Relaxed structures: TiCu

Hydrostatic pressure was applied to TiCu. The atoms and the lattice relaxed at each pressure.

TiCu (P4/nmm), relaxed in PBE (CP2K):
{"group": "P4/nmm", "origin": 2, "cell": {"a": 3.133, "c": 5.904}, "sites": [["Cu", "2c", 0.25, 0.25, 0.8873], ["Ti", "2c", 0.25, 0.25, 0.3555]]}

TiCu (P4/nmm), at 1.5 GPa, relaxed in PBEsol (our DFT code):
{"group": "P4/nmm", "origin": 2, "cell": {"a": 3.067, "c": 5.817}, "sites": [["Cu", "2c", 0.25, 0.25, 0.8903], ["Ti", "2c", 0.25, 0.25, 0.3549]]}

TiCu (P4/nmm), at 1.5 GPa, relaxed in r2SCAN (our DFT code):
{"group": "P4/nmm", "origin": 2, "cell": {"a": 3.09, "c": 5.849}, "sites": [["Cu", "2c", 0.25, 0.25, 0.8906], ["Ti", "2c", 0.25, 0.25, 0.3542]]}

TiCu (P4/nmm), at 1.5 GPa, relaxed in PBE (CP2K):
{"group": "P4/nmm", "origin": 2, "cell": {"a": 3.119, "c": 5.889}, "sites": [["Cu", "2c", 0.25, 0.25, 0.8876], ["Ti", "2c", 0.25, 0.25, 0.3556]]}

TiCu (P4/nmm), at 3 GPa, relaxed in r2SCAN (our DFT code):
{"group": "P4/nmm", "origin": 2, "cell": {"a": 3.079, "c": 5.831}, "sites": [["Cu", "2c", 0.25, 0.25, 0.8906], ["Ti", "2c", 0.25, 0.25, 0.3543]]}

TiCu (P4/nmm), at 4.5 GPa, relaxed in PBEsol (our DFT code):
{"group": "P4/nmm", "origin": 2, "cell": {"a": 3.047, "c": 5.784}, "sites": [["Cu", "2c", 0.25, 0.25, 0.8902], ["Ti", "2c", 0.25, 0.25, 0.355]]}

TiCu (P4/nmm), at 4.5 GPa, relaxed in r2SCAN (our DFT code):
{"group": "P4/nmm", "origin": 2, "cell": {"a": 3.069, "c": 5.814}, "sites": [["Cu", "2c", 0.25, 0.25, 0.8906], ["Ti", "2c", 0.25, 0.25, 0.3544]]}

TiCu (P4/nmm), at 4.5 GPa, relaxed in PBE (CP2K):
{"group": "P4/nmm", "origin": 2, "cell": {"a": 3.097, "c": 5.854}, "sites": [["Cu", "2c", 0.25, 0.25, 0.8885], ["Ti", "2c", 0.25, 0.25, 0.3556]]}

TiCu (P4/nmm), at 6 GPa, relaxed in r2SCAN (our DFT code):
{"group": "P4/nmm", "origin": 2, "cell": {"a": 3.06, "c": 5.799}, "sites": [["Cu", "2c", 0.25, 0.25, 0.8906], ["Ti", "2c", 0.25, 0.25, 0.3544]]}
